Relaxed structures: K5PtAuO2

The amount of S in K5PtAuO2 was varied, by putting it in place of one O atom in cells of 36 and 18 atoms. In each cell the atoms and the lattice relaxed.

K5PtAuO2 (P4/mmm), relaxed in PBEsol:
{"group": "P4/mmm", "cell": {"a": 5.267, "c": 9.038}, "sites": [["Au", "1c", 0.5, 0.5, 0], ["K", "1a", 0, 0, 0], ["K", "4i", 0, 0.5, 0.2894], ["O", "2g", 0, 0, 0.2765], ["Pt", "1b", 0, 0, 0.5]]}

S substituting for O in K5PtAuO2 (P4/mmm), 12.5% S, relaxed in r2SCAN:
{"group": "I4mm", "cell": {"a": 10.744, "c": 18.55}, "sites": [["Au", "8c", 0.2468, 0.2468, 0.4962], ["K", "2a", 0, 0, 0.5006], ["K", "2a", 0, 0, 0.9843], ["K", "4b", 0, 0.5, 0.0005], ["K", "8d", 0, 0.2491, 0.6427], ["K", "8d", 0, 0.2504, 0.3604], ["K", "8d", 0, 0.2507, 0.8506], ["K", "8d", 0, 0.2678, 0.1528], ["O", "2a", 0, 0, 0.3672], ["O", "2a", 0, 0, 0.6345], ["O", "2a", 0, 0, 0.8538], ["O", "4b", 0, 0.5, 0.1399], ["O", "4b", 0, 0.5, 0.3624], ["Pt", "2a", 0, 0, 0.2584], ["Pt", "2a", 0, 0, 0.7444], ["Pt", "4b", 0, 0.5, 0.2524], ["S", "2a", 0, 0, 0.1352]]}

S substituting for O in K5PtAuO2 (P4/mmm), 12.5% S, relaxed in PBEsol:
{"group": "I4mm", "cell": {"a": 10.714, "c": 18.379}, "sites": [["Au", "8c", 0.2467, 0.2467, 0.4966], ["K", "2a", 0, 0, 0.5011], ["K", "2a", 0, 0, 0.9848], ["K", "4b", 0, 0.5, 0.0003], ["K", "8d", 0, 0.2499, 0.6421], ["K", "8d", 0, 0.2502, 0.3608], ["K", "8d", 0, 0.2515, 0.8513], ["K", "8d", 0, 0.2674, 0.1516], ["O", "2a", 0, 0, 0.3676], ["O", "2a", 0, 0, 0.6357], ["O", "2a", 0, 0, 0.8535], ["O", "4b", 0, 0.5, 0.1401], ["O", "4b", 0, 0.5, 0.3617], ["Pt", "2a", 0, 0, 0.2588], ["Pt", "2a", 0, 0, 0.7447], ["Pt", "4b", 0, 0.5, 0.252], ["S", "2a", 0, 0, 0.136]]}

S substituting for O in K5PtAuO2 (P4/mmm), 25% S, relaxed in r2SCAN:
18
Lattice="-5.4683 5.4683 0 -5.4683 -5.4683 0 5.4683 0 9.4191" pbc="T T T"
K -5.468 0 0.016
O -5.468 0 2.593
S 0 0 2.605
K -5.468 -2.536 2.823
K -8.004 0 2.823
K -2.932 0 2.823
K -5.468 2.536 2.823
Pt -5.468 0 4.711
Pt 0 0 4.891
K 0 -2.722 6.716
O -5.468 0 6.713
K -2.722 0 6.716
K 2.722 0 6.716
K 0 2.722 6.716
O 0 0 6.921
Au -2.734 -2.734 9.21
K -5.468 0 9.163
Au -2.734 2.734 9.21

S substituting for O in K5PtAuO2 (P4/mmm), 25% S, relaxed in PBEsol:
18
Lattice="-5.4461 5.4461 0 -5.4461 -5.4461 0 5.4461 0 9.3306" pbc="T T T"
K -5.446 0 0.02
O -5.446 0 2.573
S 0 0 2.59
K -5.446 -2.531 2.785
K -7.977 0 2.785
K -2.915 0 2.785
K -5.446 2.531 2.785
Pt -5.446 0 4.659
Pt 0 0 4.85
O -5.446 0 6.645
K 0 -2.712 6.656
K -2.712 0 6.656
K 2.712 0 6.656
K 0 2.712 6.656
O 0 0 6.86
Au -2.723 -2.723 9.131
K -5.446 0 9.084
Au -2.723 2.723 9.131
